Crystal record: La4PtIn3 (Pmm2)

La4PtIn3 was modelled from La4NiGa3 (Pmm2) by replacing Ga by In, then replacing Ni by Pt.

r2SCAN: meta-GGA DFT (our DFT code), gave the structure
HSE06: hybrid DFT (our DFT code), relaxed for itself
PBEsol: plane-wave DFT (our DFT code), relaxed for itself
MACE-MPA-0: machine-learned potential, relaxed for itself

Computing times, on virtual CPUs of a shared AMD EPYC server
Method | k-points | One run
r2SCAN (our DFT code) | 8×8×3 | 2.1 min on 1 CPU
PBEsol (our DFT code) | 8×8×3 | 89 s on 1 CPU
r2SCAN+rVV10 (our DFT code) | 8×8×3 | 74 s on 1 CPU
HSE06 (our DFT code) | 7×7×3 | 78 s on 6 CPUs
HSE12s (our DFT code) | 7×7×3 | 71 s on 6 CPUs
MACE-MPA-0 | n/a | under 1 s on 1 CPU
One run is the wall time to compute the 8-atom cell from scratch, at fixed geometry with those k-points, plus any analysis of its bands, orbitals and charges, which differs between methods.

HSE06 tends to make a metal's bands too wide and its moments too large, so a GGA is often nearer to measurement. The density of states is a broadened average over interpolated bands, and can be 20% or more from the value at the Fermi level itself.

data_La4PtIn3
_symmetry_space_group_name_H-M 'Pmm2'
_symmetry_Int_Tables_number 25
_cell_length_a 4.653
_cell_length_b 4.67
_cell_length_c 11.389
_cell_angle_alpha 90
_cell_angle_beta 90
_cell_angle_gamma 90
loop_
_atom_site_label
_atom_site_fract_x
_atom_site_fract_y
_atom_site_fract_z
Pt1 0 0 0.7448
In1 0.5 0 0.2446
In2 0 0.5 0.5997
In3 0.5 0.5 0.087
La1 0 0 0.9981
La2 0.5 0 0.552
La3 0 0.5 0.3104
La4 0.5 0.5 0.8044

Property | r2SCAN | HSE06 | PBEsol | MACE-MPA-0
Formation energy (eV/atom) | −0.736 | −0.731 | −0.585 | −0.619
Volume per atom (Å³) | 30.94 | 30.93 | 29.51 | 30.69
Density of states at E_F (states/eV per atom) | 0.83 | 0.63 | 1.01 | n/a
Highest phonon at Γ (cm⁻¹) | 146 | 148 | 153 | 137

It has no band gap in r2SCAN, and the states at the Fermi level are mainly La d and In p. It has none in HSE06 or HSE12s either. VdW-DF2 in the program VASP disagrees on the volume per atom, giving 33.62 Å³. PBEsol in the program GPAW has no result, as it didn't converge within the allowed steps.

At 0 K, r2SCAN finds it unstable, with imaginary vibration at the zone centre (down to 27i cm⁻¹).